Relaxed structures: GaSb

In GaSb, a fraction x of the Sb atoms was replaced by As. Every composition used one cell of 8 atoms with 4 of these sites, and the atoms and the lattice relaxed.

Ga4Sb3As (P-43m), relaxed in PBEsol (VASP):
{"group": "P-43m", "cell": {"a": 6.004}, "sites": [["As", "1a", 0, 0, 0], ["Ga", "4e", 0.241, 0.241, 0.759], ["Sb", "3c", 0, 0.5, 0.5]]}

Ga2SbAs (P-4m2), relaxed in PBEsol (VASP):
{"group": "P-4m2", "cell": {"a": 4.164, "c": 5.898}, "sites": [["As", "1c", 0.5, 0.5, 0.5], ["Ga", "2g", 0, 0.5, 0.2674], ["Sb", "1a", 0, 0, 0]]}

Ga4SbAs3 (P-43m), relaxed in PBEsol (VASP):
{"group": "P-43m", "cell": {"a": 5.779}, "sites": [["As", "3d", 0, 0, 0.5], ["Ga", "4e", 0.2416, 0.2416, 0.2416], ["Sb", "1b", 0.5, 0.5, 0.5]]}
